Relaxed structures: SiMo4Ge7

The amount of Al in SiMo4Ge7 was varied, by putting it in place of one Ge atom (site 6 of 7) in cells of 24 and 12 atoms. In each cell the atoms and the lattice relaxed.

SiMo4Ge7 (Pm), relaxed in rSCAN (VASP):
{"group": "Pm", "cell": {"a": 6.31, "b": 3.448, "c": 8.543, "beta": 90.06}, "sites": [["Ge", "1a", 0.3636, 0, 0.5401], ["Ge", "1a", 0.4311, 0, 0.129], ["Ge", "1a", 0.8721, 0, 0.9615], ["Ge", "1a", 0.9352, 0, 0.3676], ["Ge", "1b", 0.0621, 0.5, 0.6323], ["Ge", "1b", 0.5654, 0.5, 0.871], ["Ge", "1b", 0.6348, 0.5, 0.4588], ["Mo", "1a", 0.249, 0, 0.8318], ["Mo", "1a", 0.7492, 0, 0.6719], ["Mo", "1b", 0.2479, 0.5, 0.3263], ["Mo", "1b", 0.7526, 0.5, 0.17], ["Si", "1b", 0.1368, 0.5, 0.0396]]}

Al substituting for Ge (site 6 of 7) in SiMo4Ge7 (Pm), 7.14% Al, relaxed in PBEsol (VASP):
24
Lattice="0 -6.835 0 6.2636 -3.4175 -0.0063 -0.0202 3.4175 8.5703" pbc="T T T"
Si 0.856 -5.127 0.346
Si 0.856 -1.708 0.346
Ge 2.698 -6.835 1.113
Ge 2.708 -3.417 1.091
Mo 4.725 -8.549 1.466
Mo 4.725 -5.121 1.466
Mo 1.56 -5.108 2.762
Mo 1.56 -1.727 2.762
Ge 5.861 -6.835 3.143
Ge 5.866 -3.417 3.172
Ge 3.946 -5.162 3.926
Ge 3.946 -1.673 3.926
Ge 2.277 -3.417 4.632
Al 2.213 0 4.642
Ge 0.398 -1.697 5.422
Ge 0.398 1.697 5.422
Mo 4.706 -6.835 5.76
Mo 4.669 -3.417 5.761
Mo 1.538 -3.417 7.121
Mo 1.524 0 7.147
Ge 3.517 -5.141 7.44
Ge 3.517 -1.694 7.44
Ge 5.42 -3.417 8.231
Ge 5.436 0 8.233

Al substituting for Ge (site 6 of 7) in SiMo4Ge7 (Pm), 14.3% Al, relaxed in PBEsol (VASP):
12
Lattice="0 -3.4022 0 -6.2513 0 0.0151 0.0322 0 -8.6307" pbc="T T T"
Si -5.371 -1.701 -8.263
Ge -3.526 0 -7.519
Mo -1.493 -1.701 -7.136
Mo -4.658 -1.701 -5.866
Ge -0.37 0 -5.427
Ge -2.305 -1.701 -4.666
Al -4.005 0 -3.938
Ge -5.801 -1.701 -3.151
Mo -1.535 0 -2.822
Mo -4.708 0 -1.418
Ge -2.718 -1.701 -1.152
Ge -0.824 0 -0.337

Al substituting for Ge (site 6 of 7) in SiMo4Ge7 (Pm), 14.3% Al, relaxed in rSCAN (VASP):
12
Lattice="0 -3.4272 0 -6.2706 0 0.0147 0.0317 0 -8.65" pbc="T T T"
Si -5.39 -1.714 -8.287
Ge -3.552 0 -7.534
Mo -1.501 -1.714 -7.158
Mo -4.679 -1.714 -5.876
Ge -0.388 0 -5.435
Ge -2.322 -1.714 -4.669
Al -4.021 0 -3.955
Ge -5.805 -1.714 -3.164
Mo -1.536 0 -2.834
Mo -4.714 0 -1.419
Ge -2.709 -1.714 -1.149
Ge -0.818 0 -0.335
